Relaxed structures: MgGeP2

In MgGeP2, a fraction x of the Ge atoms was replaced by Sn. Every composition used one cell of 8 atoms with 2 of these sites, and the atoms and the lattice relaxed.

MgGeP2 (I-42d), relaxed in rMS-RPBEl (VASP):
{"group": "I-42d", "cell": {"a": 5.796, "c": 10.715}, "sites": [["Ge", "4b", 0, 0, 0.5], ["Mg", "4a", 0, 0, 0], ["P", "8d", 0.2183, 0.75, 0.625]]}

Mg2SnGeP4 (I-4), relaxed in LDA (ABINIT):
{"group": "I-4", "cell": {"a": 5.768, "c": 10.956}, "sites": [["Ge", "2b", 0, 0, 0.5], ["Mg", "2a", 0, 0, 0], ["Mg", "2c", 0, 0.5, 0.25], ["P", "8g", 0.2343, 0.7652, 0.6189], ["Sn", "2d", 0, 0.5, 0.75]]}

Mg2SnGeP4 (I-4), relaxed in rMS-RPBEl (VASP):
{"group": "I-4", "cell": {"a": 5.871, "c": 11.162}, "sites": [["Ge", "2b", 0, 0, 0.5], ["Mg", "2a", 0, 0, 0], ["Mg", "2c", 0, 0.5, 0.25], ["P", "8g", 0.2317, 0.7653, 0.619], ["Sn", "2d", 0, 0.5, 0.75]]}

MgSnP2 (I-42d), relaxed in rMS-RPBEl (VASP):
{"group": "I-42d", "cell": {"a": 5.951, "c": 11.578}, "sites": [["Mg", "4a", 0, 0, 0], ["P", "8d", 0.245, 0.75, 0.625], ["Sn", "4b", 0, 0, 0.5]]}
